Relaxed structures: In2GaTe3

One point defect at a time was put into In2GaTe3: Te-on-In antisite; Te vacancy (site 1 of 2). The perfect cell has 30 atoms. Its lattice was held, and the atoms relaxed.

In2GaTe3 (Immm), relaxed in r2SCAN (VASP):
{"group": "Immm", "cell": {"a": 4.308, "b": 6.203, "c": 12.907}, "sites": [["Ga", "2a", 0, 0, 0], ["In", "4i", 0, 0, 0.3314], ["Te", "2d", 0, 0.5, 0], ["Te", "4j", 0, 0.5, 0.3366]]}

In2GaTe3 (Immm), relaxed in PBE (GPAW):
{"group": "Immm", "cell": {"a": 4.346, "b": 6.208, "c": 12.988}, "sites": [["Ga", "2a", 0, 0, 0], ["In", "4i", 0, 0, 0.3313], ["Te", "2d", 0, 0.5, 0], ["Te", "4j", 0, 0.5, 0.3371]]}

A neutral Te-on-In antisite in In2GaTe3 (Immm), 30-atom cell, relaxed in r2SCAN (VASP):
30
Lattice="-6.4622 -3.1016 -6.4533 -6.4622 -3.1016 6.4533 -8.6163 6.2032 0" pbc="T T T"
Te -8.61 -3.09 -4.36
Te -12.93 3.09 -4.36
In -12.898 0.015 -4.271
In -8.643 -0.015 -4.271
In -10.763 -3.099 -2.157
In -6.462 -3.102 -2.179
In -10.778 3.099 -2.157
Te -15.078 0.02 -2.105
Te -10.77 0 -2.066
Te -6.462 -0.02 -2.105
Te -12.936 -3.119 0.002
Te -8.651 -3.118 -0.027
Ga -17.243 0.004 -0.032
Ga -12.934 -0.037 -0.002
Ga -8.607 0.037 -0.002
Ga -4.297 -0.004 -0.032
Te -12.89 3.118 -0.027
Te -8.605 3.119 0.002
Te -15.128 -0.136 2.109
Te -10.77 0 2.1
Te -6.412 0.136 2.109
In -10.782 -3.104 2.167
Te -6.462 -3.102 2.204
In -10.759 3.104 2.167
In -12.936 -0.017 4.26
In -8.605 0.017 4.26
Te -8.694 -3.071 4.399
Te -12.847 3.071 4.399
Te -10.77 0 6.43
Ga -6.462 -3.102 6.451

A neutral Te-on-In antisite in In2GaTe3 (Immm), 30-atom cell, relaxed in PBE (GPAW):
30
Lattice="-6.519 -3.1042 -6.4938 -6.519 -3.1042 6.4938 -8.692 6.2085 0" pbc="T T T"
Ga -6.519 -3.104 -6.491
Te -8.685 -3.093 -4.393
Te -13.045 3.093 -4.393
In -13.016 0.007 -4.294
In -8.714 -0.007 -4.294
In -10.856 -3.1 -2.169
In -6.519 -3.104 -2.205
In -10.874 3.1 -2.169
Te -15.214 0.015 -2.11
Te -10.865 0 -2.075
Te -6.516 -0.015 -2.11
Te -13.047 -3.119 0.003
Te -8.715 -3.12 -0.017
Ga -17.398 -0.012 -0.033
Ga -13.043 -0.023 -0.005
Ga -8.687 0.023 -0.005
Ga -4.332 0.012 -0.033
Te -13.015 3.12 -0.017
Te -8.683 3.119 0.003
Te -15.258 -0.09 2.115
Te -10.865 0 2.112
Te -6.472 0.09 2.115
In -10.88 -3.107 2.184
Te -6.519 -3.104 2.203
In -10.85 3.107 2.184
In -13.046 -0.016 4.291
In -8.684 0.016 4.291
Te -8.755 -3.078 4.42
Te -12.975 3.078 4.42
Te -10.865 0 6.473

A neutral Te vacancy (site 1 of 2) in In2GaTe3 (Immm), 30-atom cell, relaxed in r2SCAN (VASP):
{"group": "C2/m", "cell": {"a": 14.336, "b": 12.907, "c": 10.617, "beta": 118.61}, "sites": [["Ga", "2c", 0, 0, 0.5], ["Ga", "4i", 0.1053, 0.5, 0.9108], ["Ga", "4i", 0.2163, 0, 0.3298], ["In", "4h", 0, 0.3315, 0.5], ["In", "8j", 0.1021, 0.1739, 0.8967], ["In", "8j", 0.2004, 0.3296, 0.299], ["Te", "4g", 0, 0.3379, 0], ["Te", "4i", 0.0972, 0.5, 0.3936], ["Te", "4i", 0.1992, 0, 0.7987], ["Te", "8j", 0.1013, 0.1632, 0.402], ["Te", "8j", 0.2003, 0.3395, 0.8004]]}

A neutral Te vacancy (site 1 of 2) in In2GaTe3 (Immm), 30-atom cell, relaxed in PBE (GPAW):
{"group": "C2/m", "cell": {"a": 14.441, "b": 12.988, "c": 10.682, "beta": 119.0}, "sites": [["Ga", "2c", 0, 0, 0.5], ["Ga", "4i", 0.1053, 0.5, 0.9116], ["Ga", "4i", 0.2178, 0, 0.3357], ["In", "4h", 0, 0.3323, 0.5], ["In", "8j", 0.1041, 0.1784, 0.8928], ["In", "8j", 0.2003, 0.3294, 0.2989], ["Te", "4g", 0, 0.336, 0], ["Te", "4i", 0.0946, 0.5, 0.3888], ["Te", "4i", 0.1971, 0, 0.7973], ["Te", "8j", 0.1008, 0.1621, 0.4011], ["Te", "8j", 0.2041, 0.3426, 0.8016]]}
